Relaxed structures: Sb4SeTe5

In Sb4SeTe5, every Sb atom was replaced by Sc, Ga or Bi. Each began in the structure of Sb4SeTe5, and the atoms and the lattice relaxed within its symmetry.

Sb4SeTe5 (Cm), unstable to distortion according to a learned potential, relaxed in rev-vdW-DF2 (VASP):
{"group": "Cm", "cell": {"a": 15.25, "b": 4.242, "c": 9.804, "beta": 95.21}, "sites": [["Sb", "2a", 0.0241, 0, 0.7997], ["Sb", "2a", 0.2252, 0, 0.1803], ["Sb", "2a", 0.2677, 0.5, 0.8113], ["Sb", "2a", 0.4795, 0.5, 0.2117], ["Se", "2a", 0.1426, 0.5, 0.9867], ["Te", "2a", 0.0733, 0.5, 0.3718], ["Te", "2a", 0.1707, 0, 0.6336], ["Te", "2a", 0.3218, 0.5, 0.3603], ["Te", "2a", 0.3665, 0, 0.0042], ["Te", "2a", 0.4286, 0, 0.6404]]}

Sc4SeTe5 (Cm), relaxed in rev-vdW-DF2 (VASP):
{"group": "Cm", "cell": {"a": 14.763, "b": 3.858, "c": 9.982, "beta": 97.58}, "sites": [["Sc", "2a", 0.0627, 0, 0.8242], ["Sc", "2a", 0.1978, 0, 0.1991], ["Sc", "2a", 0.3007, 0.5, 0.7845], ["Sc", "2a", 0.4429, 0.5, 0.1933], ["Se", "2a", 0.1457, 0.5, 0.9839], ["Te", "2a", 0.0677, 0.5, 0.3192], ["Te", "2a", 0.1823, 0, 0.6356], ["Te", "2a", 0.3122, 0.5, 0.3632], ["Te", "2a", 0.35, 0, 0.0137], ["Te", "2a", 0.438, 0, 0.6833]]}

Ga4SeTe5 (Cm), relaxed in rev-vdW-DF2 (VASP):
{"group": "Cm", "cell": {"a": 15.642, "b": 3.959, "c": 8.856, "beta": 96.25}, "sites": [["Ga", "2a", 0.0627, 0, 0.7987], ["Ga", "2a", 0.235, 0, 0.1573], ["Ga", "2a", 0.2571, 0.5, 0.8355], ["Ga", "2a", 0.4402, 0.5, 0.2157], ["Se", "2a", 0.1307, 0.5, 0.0038], ["Te", "2a", 0.0417, 0.5, 0.3699], ["Te", "2a", 0.2004, 0, 0.6376], ["Te", "2a", 0.2955, 0.5, 0.3565], ["Te", "2a", 0.3791, 0, 0.9838], ["Te", "2a", 0.4576, 0, 0.6412]]}

Bi4SeTe5 (Cm), unstable to distortion according to a learned potential, relaxed in rev-vdW-DF2 (VASP):
{"group": "Cm", "cell": {"a": 15.628, "b": 4.312, "c": 9.867, "beta": 94.3}, "sites": [["Bi", "2a", 0.0279, 0, 0.8038], ["Bi", "2a", 0.2227, 0, 0.1886], ["Bi", "2a", 0.2703, 0.5, 0.8011], ["Bi", "2a", 0.4749, 0.5, 0.2102], ["Se", "2a", 0.1429, 0.5, 0.9867], ["Te", "2a", 0.0718, 0.5, 0.3698], ["Te", "2a", 0.1729, 0, 0.6264], ["Te", "2a", 0.319, 0.5, 0.3691], ["Te", "2a", 0.3657, 0, 0.0039], ["Te", "2a", 0.4318, 0, 0.6403]]}

Ga4SeTe5 (Cm), held on the lattice of Sb4SeTe5, relaxed in rev-vdW-DF2 (VASP):
{"group": "Cm", "cell": {"a": 15.233, "b": 4.24, "c": 9.814, "beta": 95.25}, "sites": [["Ga", "2a", 0.0805, 0, 0.7797], ["Ga", "2a", 0.2263, 0, 0.138], ["Ga", "2a", 0.2727, 0.5, 0.8476], ["Ga", "2a", 0.4193, 0.5, 0.2329], ["Se", "2a", 0.1331, 0.5, 0.9734], ["Te", "2a", 0.0168, 0.5, 0.3767], ["Te", "2a", 0.2329, 0, 0.6615], ["Te", "2a", 0.2594, 0.5, 0.3279], ["Te", "2a", 0.3847, 0, 0.0128], ["Te", "2a", 0.4743, 0, 0.6495]]}
